Relaxed structures: SrFe2ZrO6

Films of SrFe2ZrO6 were cut with (010) or (110) faces. Each has the bulk's composition, and bare surfaces. Indices refer to the conventional cell of the ordered crystal (Pmn21). The in-plane lattice was held at the bulk's, and all atoms relaxed.

The (010) surface of SrFe2ZrO6 (Pmn21), 11.0 Å film, spin-polarized, not the ground state, relaxed in PBEsol:
40
Lattice="5.2037 0 0 0 7.4586 0 0 0 23.2936" pbc="T T F"
O 3.417 1.456 6.764
O 3.417 6.003 6.764
Sr 2.572 3.729 7.151
O 0.627 0 7.341
O 5.053 3.729 7.475
Fe 5.077 1.794 7.608
Fe 5.077 5.665 7.608
Zr 2.565 0 7.816
O 1.48 2.239 8.805
O 1.48 5.219 8.805
O 4.165 1.865 9.293
O 4.165 5.593 9.293
Zr 0.138 3.729 9.827
O 2.407 0 9.914
Fe 2.626 1.924 10.338
Fe 2.626 5.534 10.338
Sr 5.182 0 10.476
O 3.264 3.729 10.501
O 0.952 2.321 11.289
O 0.952 5.137 11.289
O 3.554 1.408 12.005
O 3.554 6.05 12.005
O 0.663 0 12.793
Sr 2.58 3.729 12.818
Fe 0.025 1.805 12.956
Fe 0.025 5.654 12.956
O 5.009 3.729 13.38
Zr 2.74 0 13.467
O 1.563 1.864 14
O 1.563 5.595 14
O 4.082 1.49 14.489
O 4.082 5.968 14.489
Zr 5.167 3.729 15.477
Fe 2.475 1.935 15.685
Fe 2.475 5.523 15.685
O 2.451 0 15.818
O 3.229 3.729 15.953
Sr 5.173 0 16.143
O 0.815 2.274 16.529
O 0.815 5.185 16.529

The (110) surface of SrFe2ZrO6 (Pmn21), 8.8 Å film, spin-polarized, not the ground state, relaxed in PBEsol:
40
Lattice="9.2576 0 0 0 5.2037 0 0 0 21.4875" pbc="T T F"
Sr 2.795 0.291 6.522
O 0.52 1.273 6.497
O 4.783 3.741 6.536
O 8.499 3.773 6.697
Fe 6.57 4.176 6.744
O 6.946 0.725 7.128
Fe 0.506 2.717 7.582
O 2.388 3.454 7.617
Zr 8.689 0.28 8.012
Zr 4.237 3.015 8.428
O 3.884 1.032 8.561
O 6.279 3.771 8.604
O 1.213 1.313 8.822
O 9.105 3.659 9.061
Fe 2.481 0.392 9.757
Fe 7.398 2.835 9.846
O 7.945 0.98 9.907
O 3.455 4.022 10.104
Sr 5.587 0.201 10.505
O 5.483 2.582 10.458
Sr 1.149 2.803 10.982
O 1.253 5.184 11.029
O 3.281 1.42 11.383
Fe 8.596 0.233 11.642
O 8.049 3.582 11.581
Fe 4.255 2.994 11.73
O 6.889 1.057 12.426
O 5.523 3.915 12.666
O 0.457 1.169 12.883
O 2.852 3.634 12.926
Zr 2.499 0.413 13.06
Zr 7.305 2.881 13.476
Fe 6.23 0.115 13.905
O 4.348 0.852 13.87
O 9.047 3.327 14.36
Fe 0.166 1.574 14.743
O 7.495 1.171 14.79
O 1.953 1.139 14.951
Sr 3.941 2.893 14.966
O 6.216 3.875 14.99
